PtNiGe (P4/nmm)

PtNiGe was modelled from PdNiGe (P4/nmm) by replacing Pd by Pt.

How was it computed?
The DFT code relaxed the cell in r2SCAN, with the DFT code's soft PAW datasets, plane waves to 500 eV, Gaussian smearing of 0.1 eV. A copy was also relaxed with the hybrid HSE06.

Computing times, on virtual CPUs of a shared Intel Xeon server
Method | k-points | One run
r2SCAN | 11×11×7 | 89 s on 1 CPU
r2SCAN+rVV10 | 11×11×7 | 33 s on 1 CPU
HSE06 | 9×9×6 | 57 s on 6 CPUs
PBEsol+DMFT (w2dynamics) | 14×14×8 | not given
One run is the wall time to compute the 6-atom cell from scratch, at fixed geometry with those k-points, plus any analysis of its bands, orbitals and charges, which differs between methods. DMFT's k-points and times are for primitive cells, which can have fewer atoms, and one run covers its bands and all the iterations of its loop.

The properties listed below are for a state with no moment on Ni. The plasma energy is the unscreened one, from the bands' slopes on the Fermi surface, which was sampled on a fine grid of its own, and not on the k-mesh. It is not the plasmon's energy, which is shifted by transitions between bands. Among metals that have been measured, Drude fits to optical data mostly come within 10% of such values for simple and noble metals. They are up to about 40% lower for transition metals and their compounds, and lower still for strongly correlated ones. The mean over directions is a root mean square. Spin-orbit coupling can matter with Pt: in tests on metals with 5d elements, it lowered the plasma energy by 5% typically and 17% at most. The resistivity is only the part that phonons cause in a perfect, ordered crystal, by the Boltzmann equation with harmonic phonons and no thermal expansion. In tests, half of 74 compounds measured 1.1 to 2 times r2SCAN's value, or 1.2 to 2.1 times PBEsol's, in part from their defects. A quarter measured more, carbides often several times as much, and a few about a third less than was computed. Spin-orbit coupling is left out, and can matter with Pt: in tests with Ta, W, Re, Ir and Pt, leaving it out put the resistivity 4 to 36% low. The mean over directions is the inverse of the mean conductivity, and is near a polycrystal's value. HSE06 tends to make a metal's bands too wide and its moments too large, so a GGA is often nearer to measurement.

Where are the atoms?
The crystal is tetragonal (P4/nmm). Its primitive cell in fractional coordinates:
a, b, c = 3.641, 3.641, 6.145 Å; α, β, γ = 90°, 90°, 90°
Ni 0 0 0
Ni 0.5 0.5 0
Ge 0.5 0 0.7536
Ge 0 0.5 0.2464
Pt 0.5 0 0.3571
Pt 0 0.5 0.6429

What does the calculation predict?
Formation energy (eV/atom): r2SCAN gives −0.371, HSE06 gives −0.505
Volume per atom (Å³): r2SCAN gives 13.58, HSE06 gives 13.44
Resistivity from phonons at 300 K (mean over directions), in μΩ cm: r2SCAN gives 11.4
Drude plasma energy (mean over directions), in eV: r2SCAN gives 3.56

It has no band gap in r2SCAN. It has none in HSE06 either. Dynamical mean-field theory (PBEsol+DMFT in w2dynamics; U = 8.5 eV and J = 0.93 eV on Ni d) describes the paramagnet at 600 K. Such results depend on U and J. The paramagnet is a Fermi liquid. It has a mass enhancement of 1.1 and no large unscreened d moment.

What is known of its stability?
At 0 K, r2SCAN finds no imaginary vibration in a supercell of 192 atoms, though the machine-learned potential SevenNet-0 finds a vibration that is very soft or unstable.